Crystal record: CsNaCd8Sb6 (Pmmm)

CsNaCd8Sb6 was modelled from CsNaCd8Bi6 (Pmmm; itself made from CsCd4As3 by substitution) by replacing Bi by Sb.

VASP relaxed the cell in PBE, with PBE PAW potentials (Na_pv, Cd, Sb, Cs_sv), a 450 eV cutoff, Gaussian smearing of 0.1 eV. A copy was also relaxed with the machine-learned potential MACE-MPA-0.

Computing times, on virtual CPUs of a shared server
Method | k-points | One run
PBE (VASP) | 7×3×3 | 2.7 min on 4 CPUs
MACE-MPA-0 | n/a | under 1 s on 1 CPU
One run is the wall time to compute the 16-atom cell from scratch, at fixed geometry with those k-points, plus any analysis of its bands, orbitals and charges, which differs between methods.

A machine-learned potential finds that this structure, once disturbed, distorts and gains at least 9 meV per atom. The density of states is a broadened average over interpolated bands, and can be 20% or more from the value at the Fermi level itself.

Property | PBE | MACE-MPA-0
Formation energy (eV/atom) | −0.140 | −0.144
Volume per atom (Å³) | 32.04 | 32.09
Bulk modulus (GPa) | n/a | 21
Density of states within 0.4 eV of E_F (states/eV per atom) | 0.17 | n/a

It has no band gap in PBE.

At 0 K, MACE-MPA-0 finds it unstable, with imaginary vibration at the zone centre (down to 57i cm⁻¹).

The crystal is orthorhombic, Pmmm (No. 47), with a = 4.769 Å, b = 9.534 Å, c = 11.272 Å. Its sites are Na 1g (0, 1/2, 1/2); Cd 4u (0, 0.251, 0.1688), 2s (1/2, 0, 0.1721), 2t (1/2, 1/2, 0.1650); Cs 1c (0, 0, 1/2); Sb 4v (1/2, 0.256, 0.3185), 1a (0, 0, 0), 1e (0, 1/2, 0).